Relaxed structures: ZnSiO3

The crystal structure of ZnSiO3 was changed from Cm to R-3, Pnma or C2/c. The composition was held, and the atoms and the lattice relaxed within each structure's symmetry.

ZnSiO3 (Pnma), relaxed in PBE (CP2K):
{"group": "Pnma", "cell": {"a": 4.97, "b": 7.094, "c": 4.882}, "sites": [["O", "4c", 0.0357, 0.75, 0.6008], ["O", "8d", 0.2029, 0.5522, 0.1978], ["Si", "4b", 0, 0, 0.5], ["Zn", "4c", 0.0345, 0.25, 0.9919]]}
